Relaxed structures: SnMoS2Se2

In SnMoS2Se2, every Mo atom was replaced by W or Re. Each began in the structure of SnMoS2Se2, and the atoms and the lattice relaxed within its symmetry.

SnMoS2Se2 (P-3m1), unstable to distortion according to a learned potential, relaxed in r2SCAN+rVV10 (VASP):
{"group": "P-3m1", "cell": {"a": 3.528, "c": 12.14}, "sites": [["Mo", "1b", 0, 0, 0.5], ["S", "2d", "1/3", "2/3", 0.1247], ["Se", "2d", "1/3", "2/3", 0.6296], ["Sn", "1a", 0, 0, 0]]}

SnMoS2Se2 (P-3m1), unstable to distortion according to a learned potential, relaxed in LDA (SIESTA):
{"group": "P-3m1", "cell": {"a": 3.502, "c": 11.421}, "sites": [["Mo", "1b", 0, 0, 0.5], ["S", "2d", "1/3", "2/3", 0.1354], ["Se", "2d", "1/3", "2/3", 0.6385], ["Sn", "1a", 0, 0, 0]]}

SnWS2Se2 (P-3m1), unstable to distortion according to a learned potential, relaxed in LDA (SIESTA):
{"group": "P-3m1", "cell": {"a": 3.496, "c": 11.487}, "sites": [["S", "2d", "1/3", "2/3", 0.1347], ["Se", "2d", "1/3", "2/3", 0.638], ["Sn", "1a", 0, 0, 0], ["W", "1b", 0, 0, 0.5]]}

SnReS2Se2 (P-3m1), spin-polarized, unstable to distortion according to a learned potential, relaxed in rev-vdW-DF2 (VASP):
{"group": "P-3m1", "cell": {"a": 3.61, "c": 11.504}, "sites": [["Re", "1b", 0, 0, 0.5], ["S", "2d", "1/3", "2/3", 0.1319], ["Se", "2d", "1/3", "2/3", 0.6275], ["Sn", "1a", 0, 0, 0]]}

SnReS2Se2 (P-3m1), spin-polarized, unstable to distortion according to a learned potential, relaxed in LDA (SIESTA):
{"group": "P-3m1", "cell": {"a": 3.563, "c": 11.019}, "sites": [["Re", "1b", 0, 0, 0.5], ["S", "2d", "1/3", "2/3", 0.1385], ["Se", "2d", "1/3", "2/3", 0.6337], ["Sn", "1a", 0, 0, 0]]}
